Trigonal BeZnTe2 from first principles

The starting structure is that of ZnTe (P6_3mc), with half of the Zn replaced by Be in one ordered arrangement.

Structure relaxed by PBEsol in the program VASP. Also run on that structure: G0W0@PBE (VASP) and GLLB-SC (GPAW). Relaxed separately: the machine-learned potential MACE-MPA-0.

Computing times, on virtual CPUs of a shared AMD EPYC server
Method | k-points | One run
PBEsol (VASP) | 9×9×5 | not given
GLLB-SC (GPAW) | 9×9×5 | 40 s on 2 CPUs
HSE06@PBE (GPAW) | 5×5×3 | 41 s on 2 CPUs
G0W0@PBE (VASP) | 4×4×2 | not given
MACE-MPA-0 | n/a | under 1 s on 1 CPU
One run is the wall time to compute the 4-atom cell from scratch, at fixed geometry with those k-points, plus any analysis of its bands, orbitals and charges, which differs between methods.

The G0W0@PBE gap is rough, as its k-mesh is coarse. Spin-orbit coupling is left out of the properties listed below, though the crystal holds Te.

The crystal is trigonal (P3m1). Its primitive cell in JSON:
{"lattice_angstrom": [[4.1153, 0.0, 0.0], [-2.0577, 3.564, 0.0], [0.0, 0.0, 6.8126]], "species": ["Be", "Zn", "Te", "Te"], "fractional": [[0.3333, 0.6667, 0.9993], [0.6667, 0.3333, 0.505], [0.3333, 0.6667, 0.357], [0.6667, 0.3333, 0.8887]]}

Be has 4 Te at 2.44 to 2.49 Å; Zn has 4 Te at 2.58 to 2.61 Å.

Property | Method and value
Band gap (eV) | PBEsol gives 1.64, G0W0@PBE gives 2.57, GLLB-SC gives 2.68
Formation energy (eV/atom) | PBEsol gives −0.341, MACE-MPA-0 gives −0.409
Volume per atom (Å³) | PBEsol gives 24.98, MACE-MPA-0 gives 26.33
Mean static permittivity | PBEsol gives 9.7
Bulk modulus (GPa) | PBEsol gives 54, MACE-MPA-0 gives 55
Harmonic-mean electron mass (m_e) | PBEsol gives 0.344, GLLB-SC gives 0.350
Harmonic-mean hole mass (m_e) | PBEsol gives 0.30, GLLB-SC gives 0.33

In PBEsol the gap is indirect; the valence edge is mainly Te p.

At 0 K, PBEsol finds no imaginary vibration at the zone centre.